Relaxed structures: ZrTi3Si8

One point defect at a time was put into ZrTi3Si8: Si vacancy (next to 2 Si, 4 Ti and 2 Zr); Si vacancy (next to 6 Si, 4 Ti and 2 Zr); Zr-on-Ti antisite (site 1 of 2). The perfect cell has 36 atoms. Its lattice was held, and the atoms relaxed.

A neutral Si vacancy (next to 6 Si, 4 Ti and 2 Zr) in ZrTi3Si8 (Amm2), 36-atom cell, relaxed in r2SCAN:
35
Lattice="7.1762 3.5743 0 0 5.3615 6.947 0 -5.3615 6.947" pbc="T T T"
Si 3.588 1.787 0.899
Ti 1.791 -0.007 1.419
Ti 5.385 3.581 1.419
Si 0 0 3.391
Si 1.821 1.779 3.422
Si 5.355 1.796 3.422
Si 3.584 0.002 3.453
Si 3.592 3.572 3.453
Zr 0.001 -1.803 5.492
Ti 3.575 -1.767 5.487
Ti 3.588 1.787 5.492
Ti 3.602 5.341 5.487
Zr 7.175 5.377 5.492
Si 1.874 -3.585 6.212
Si 5.316 -0.003 6.211
Si 1.86 3.577 6.211
Si 5.302 7.16 6.212
Si 1.743 0.003 6.407
Si 5.433 3.571 6.407
Si 0.005 -3.519 7.762
Si 3.579 -0.018 7.806
Si 3.597 3.592 7.806
Si 7.171 7.093 7.762
Ti 1.852 -1.821 8.365
Ti 1.867 1.821 8.369
Ti 5.309 1.753 8.369
Ti 5.324 5.396 8.365
Si 0 -1.765 10.266
Si 1.803 -0.002 10.319
Si 0 1.765 10.266
Si 5.373 3.576 10.319
Si 5.355 -0.007 10.367
Si 3.588 1.787 10.401
Si 1.821 3.581 10.367
Zr 0 0 12.446

A neutral Si vacancy (next to 6 Si, 4 Ti and 2 Zr) in ZrTi3Si8 (Amm2), 36-atom cell, relaxed in PBEsol:
35
Lattice="7.1585 3.5624 0 0 5.3435 6.8417 0 -5.3435 6.8417" pbc="T T T"
Si 3.579 1.781 0.907
Ti 1.786 -0.005 1.386
Ti 5.372 3.568 1.386
Si 0 0 3.343
Si 3.574 0.002 3.403
Si 1.814 1.775 3.375
Si 5.344 1.787 3.375
Si 3.584 3.56 3.403
Zr 0.001 -1.798 5.421
Ti 3.564 -1.761 5.414
Ti 3.579 1.781 5.421
Ti 3.594 5.323 5.414
Zr 7.157 5.36 5.421
Si 1.87 -3.573 6.088
Si 5.3 -0.003 6.088
Si 1.858 3.565 6.088
Si 5.289 7.135 6.088
Si 1.747 0.003 6.275
Si 5.412 3.559 6.275
Si 0.004 -3.512 7.67
Si 3.571 -0.015 7.718
Si 3.587 3.577 7.718
Si 7.155 7.075 7.67
Ti 1.841 -1.811 8.227
Ti 1.853 1.812 8.23
Ti 5.305 1.751 8.23
Ti 5.317 5.374 8.227
Si 0 -1.76 10.115
Si 0 1.76 10.115
Si 1.798 -0.001 10.168
Si 5.344 -0.006 10.214
Si 3.579 1.781 10.243
Si 1.814 3.568 10.214
Si 5.36 3.564 10.168
Zr 0 0 12.272

A neutral Zr-on-Ti antisite (site 1 of 2) in ZrTi3Si8 (Amm2), 36-atom cell, relaxed in r2SCAN:
36
Lattice="7.1762 3.5743 0 0 5.3615 6.947 0 -5.3615 6.947" pbc="T T T"
Si 3.62 1.842 0.838
Zr 1.808 0 1.416
Ti 5.388 3.584 1.437
Si 5.353 1.787 3.418
Si 7.144 3.574 3.423
Si 3.607 -0.001 3.507
Si 1.829 1.815 3.463
Si 3.594 3.577 3.465
Ti 3.596 -1.783 5.483
Ti 3.595 1.785 5.483
Zr 7.168 1.791 5.505
Ti 3.589 5.36 5.464
Zr 7.168 5.355 5.506
Si 1.862 -3.545 6.19
Si 1.858 -0.001 6.237
Si 5.31 0.003 6.22
Si 1.859 3.546 6.19
Si 5.324 3.572 6.213
Si 5.32 7.149 6.182
Si 3.59 -0.001 7.836
Si 7.153 0.046 7.753
Si 3.61 3.52 7.791
Si 7.172 3.575 7.789
Si 7.142 7.103 7.75
Ti 1.808 -1.785 8.388
Ti 1.803 1.784 8.388
Ti 5.372 1.785 8.389
Ti 5.349 5.354 8.383
Si 0 -1.788 10.333
Si 7.169 5.362 10.329
Si 1.822 0 10.37
Si 5.353 0.003 10.371
Si 3.591 1.785 10.414
Si 1.826 3.547 10.41
Si 5.357 3.572 10.371
Zr 0.001 0.003 12.44

A neutral Zr-on-Ti antisite (site 1 of 2) in ZrTi3Si8 (Amm2), 36-atom cell, relaxed in PBEsol:
36
Lattice="7.1585 3.5624 0 0 5.3435 6.8417 0 -5.3435 6.8417" pbc="T T T"
Si 3.612 1.835 0.849
Zr 1.805 0 1.385
Ti 5.373 3.573 1.404
Si 1.825 1.807 3.415
Si 5.34 1.78 3.37
Si 3.586 3.565 3.415
Si 7.128 3.562 3.372
Si 3.598 -0.001 3.456
Ti 3.588 -1.777 5.415
Ti 3.587 1.778 5.414
Zr 7.15 1.785 5.435
Ti 3.58 5.342 5.395
Zr 7.15 5.337 5.436
Si 1.858 -3.536 6.065
Si 1.854 -0.001 6.109
Si 5.298 0.002 6.094
Si 1.855 3.536 6.065
Si 5.309 3.56 6.087
Si 5.306 7.125 6.059
Si 3.581 -0.001 7.736
Si 7.135 0.045 7.663
Si 3.602 3.509 7.696
Si 7.155 3.563 7.694
Si 7.124 7.08 7.661
Ti 1.805 -1.779 8.248
Ti 1.802 1.779 8.248
Ti 5.332 5.335 8.245
Ti 5.356 1.779 8.25
Si 0 -1.782 10.177
Si 1.818 0 10.216
Si 5.34 0.004 10.217
Si 5.343 3.559 10.217
Si 7.151 5.344 10.173
Si 3.582 1.779 10.259
Si 1.821 3.536 10.256
Zr 0.001 0.003 12.264
